Relaxed structures: Na2ZrF6

One point defect at a time was put into Na2ZrF6: Na interstitial; Ar interstitial; O interstitial. The perfect cell has 27 atoms. Its lattice was held, and the atoms relaxed.

A neutral Na interstitial in Na2ZrF6 (P-31m), 27-atom cell, spin-polarized, relaxed in PBEsol:
{"group": "R32", "cell": {"a": 9.55, "c": 14.425}, "sites": [["F", "18f", 0.0881, 0.2194, 0.5845], ["F", "18f", 0.0937, 0.5411, 0.9068], ["F", "18f", 0.1017, 0.2308, 0.914], ["Na", "3a", 0, 0, 0], ["Na", "3b", 0, 0, 0.5], ["Na", "6c", 0, 0, 0.3056], ["Na", "9d", 0, 0.669, 0], ["Zr", "9e", 0, 0.337, 0.5]]}

A neutral Na interstitial in Na2ZrF6 (P-31m), 27-atom cell, spin-polarized, relaxed in r2SCAN:
{"group": "R32", "cell": {"a": 9.455, "c": 14.445}, "sites": [["F", "18f", 0.0894, 0.2194, 0.0849], ["F", "18f", 0.0954, 0.543, 0.4074], ["F", "18f", 0.1038, 0.2295, 0.4146], ["Na", "3a", 0, 0, 0], ["Na", "3b", 0, 0, 0.5], ["Na", "6c", 0, 0, 0.1909], ["Na", "9e", 0, 0.6683, 0.5], ["Zr", "9d", 0, 0.3387, 0]]}

A neutral Ar interstitial in Na2ZrF6 (P-31m), 27-atom cell, relaxed in PBEsol:
28
Lattice="-5.5135 0 -4.8082 2.7568 4.7748 -4.8082 2.7568 -4.7748 -4.8082" pbc="T T T"
Zr -0.283 -0.001 -11.945
F 0.665 -1.432 -10.885
F -1.964 0.011 -10.852
F -1.875 -3.031 -10.846
F 0.647 1.29 -10.692
F -2.074 3.621 -10.692
Na -0.012 -3.242 -9.534
Na -2.786 -1.533 -9.453
Na -2.71 1.727 -9.535
Na 2.607 1.687 -9.534
F -1.661 -4.266 -8.436
F 4.506 -1.381 -8.399
F 1.694 -0.062 -8.397
F -1 0.797 -8.44
Ar -0.05 3.23 -8.394
F -0.89 -1.694 -7.978
F -3.619 0.184 -7.99
F 4.396 1.674 -7.989
Zr 0.138 -0.126 -7.135
Na -2.797 -1.533 -6.58
F 1.07 -4.583 -6.079
F 0.897 1.417 -6.079
F 0.968 -1.579 -6.032
F -1.449 0.037 -5.884
Na -0.039 3.242 -5.015
F -0.226 -1.15 -3.624
F -0.8 1.621 -3.589
Zr 0.028 0.299 -2.328

A neutral Ar interstitial in Na2ZrF6 (P-31m), 27-atom cell, relaxed in r2SCAN:
28
Lattice="-5.4588 0 -4.8151 2.7294 4.7275 -4.8151 2.7294 -4.7275 -4.8151" pbc="T T T"
Zr -0.308 -0.017 -11.962
F -1.846 -2.954 -10.856
F 0.655 -1.44 -10.893
F -1.993 -0.002 -10.871
F 0.655 1.27 -10.719
F -2.072 3.577 -10.722
Na -0.02 -3.218 -9.543
Na -2.671 1.703 -9.545
Na 2.581 1.687 -9.544
Na -2.743 -1.513 -9.408
F -1.697 -4.231 -8.493
F -0.959 0.721 -8.504
F 1.725 -0.056 -8.411
Ar -0.063 3.182 -8.412
F -3.554 0.2 -7.979
F 4.321 1.681 -7.976
F -0.87 -1.729 -7.947
Zr 0.171 -0.142 -7.141
Na -2.769 -1.514 -6.581
F 1.032 -4.522 -6.086
F 0.91 1.417 -6.084
F 1.003 -1.587 -6.025
F -1.434 0.06 -5.909
Na -0.039 3.212 -5.042
F -0.219 -1.086 -3.67
F -0.816 1.65 -3.593
F 1.712 3.32 -3.598
Zr 0.023 0.332 -2.328

A neutral O interstitial in Na2ZrF6 (P-31m), 27-atom cell, relaxed in PBEsol:
28
Lattice="-5.5135 0 -4.8082 2.7568 4.7748 -4.8082 2.7568 -4.7748 -4.8082" pbc="T T T"
Zr -0.141 -0.011 -11.959
F -1.934 -3.32 -10.91
F -1.934 3.299 -10.91
F 0.725 -1.438 -10.831
F -1.797 -0.011 -10.836
F 0.725 1.417 -10.831
F 4.007 -0.011 -10.686
Na -0.013 3.155 -9.662
Na 2.708 -1.601 -9.621
Na 2.708 1.58 -9.621
F -0.851 -1.444 -8.364
F 1.616 -0.011 -8.386
F -0.851 1.423 -8.364
F -0.392 4.764 -7.546
Zr -0.021 -0.011 -7.211
F -1.675 -0.011 -6.06
F 0.789 -1.447 -6.049
F 0.789 1.425 -6.049
Na -2.769 1.598 -4.854
Na 2.709 -1.647 -4.767
Na 2.709 1.626 -4.767
O -4.122 -0.011 -3.838
F -0.845 -1.427 -3.569
F 1.661 -0.011 -3.552
F -0.845 1.406 -3.569
F 1.803 -3.338 -3.486
F 1.803 3.317 -3.486
Zr 0.005 -0.011 -2.411

A neutral O interstitial in Na2ZrF6 (P-31m), 27-atom cell, relaxed in r2SCAN:
28
Lattice="-5.4588 0 -4.8151 2.7294 4.7275 -4.8151 2.7294 -4.7275 -4.8151" pbc="T T T"
Zr -0.161 -0.01 -11.975
F -1.893 -3.265 -10.927
F -1.893 3.244 -10.927
F 0.724 -1.434 -10.845
F -1.809 -0.01 -10.836
F 0.724 1.413 -10.845
F 3.974 -0.01 -10.687
Na -0.006 3.124 -9.659
Na 2.678 -1.582 -9.648
Na 2.678 1.561 -9.648
F -0.851 -1.448 -8.376
F 1.616 -0.01 -8.404
F -0.851 1.427 -8.376
Zr -0.021 -0.01 -7.219
F 0.792 -1.45 -6.055
F -1.674 -0.01 -6.058
F 0.792 1.429 -6.055
Na 2.68 -1.64 -4.771
Na -2.735 1.582 -4.843
Na 2.68 1.619 -4.771
O -4.099 -0.01 -3.861
F -0.834 -1.428 -3.58
F 1.675 -0.01 -3.563
F -0.834 1.407 -3.58
F 1.758 -3.284 -3.488
F 1.758 3.263 -3.488
F -3.114 -0.01 -2.77
Zr 0.02 -0.01 -2.414
